Crystal record: FeMoO4 (P2/c)

This crystal was modelled from MnMoO4 (P2/c) by replacing Mn by Fe.

How was it computed?
Structure relaxed by PBEsol in the program VASP. Also run on that structure: SCAN (VASP). Relaxed separately: the machine-learned potential MACE-MPA-0.

Computing times, on virtual CPUs of a shared server
Method | k-points | One run
PBEsol (VASP) | 6×5×6 | 3.3 min on 4 CPUs
SCAN (VASP) | 6×5×6 | 17 min on 8 CPUs
MACE-MPA-0 | n/a | under 1 s on 1 CPU
One run is the wall time to compute the 12-atom cell from scratch, at fixed geometry with those k-points, plus any analysis of its bands, orbitals and charges, which differs between methods.

The density of states is a broadened average over interpolated bands, and can be 20% or more from the value at the Fermi level itself. PBEsol often misses the gap of magnetic compounds like this one. Bulk FeMoO4 was computed with parallel spins. At its relaxed geometry under PBEsol, one antiparallel start ends about 95 meV per magnetic atom higher, and no other order was tried.

What does the calculation predict?
Formation energy (eV/atom): PBEsol gives −1.747
Spin moment per atom (μB): PBEsol gives 0.67, SCAN gives 0.67
Volume per atom (Å³): PBEsol gives 10.56, MACE-MPA-0 gives 11.83
Bulk modulus (GPa): MACE-MPA-0 gives 136
Density of states within 0.4 eV of E_F (states/eV per atom): PBEsol gives 0.49, SCAN gives 0.43

It has no band gap in PBEsol, and the states at the Fermi level are mainly Fe d and Mo d.

What is known of its stability?
At 0 K, MACE-MPA-0 finds no imaginary vibration in a supercell of 48 atoms.

Where are the atoms?
The crystal is monoclinic (P2/c). Its primitive cell in POSCAR format:
FeMoO4
1.0
4.6077 0 0.0443
0 5.6216 0
-0.003 0 4.894
O Fe Mo
8 2 2
Direct
0.7238 0.6131 0.4256
0.2762 0.6131 0.0744
0.2762 0.3869 0.5744
0.7238 0.3869 0.9256
0.7624 0.1236 0.4047
0.2376 0.1236 0.0953
0.2376 0.8764 0.5953
0.7624 0.8764 0.9047
0 0.837 0.25
0 0.163 0.75
0.5 0.6784 0.75
0.5 0.3216 0.25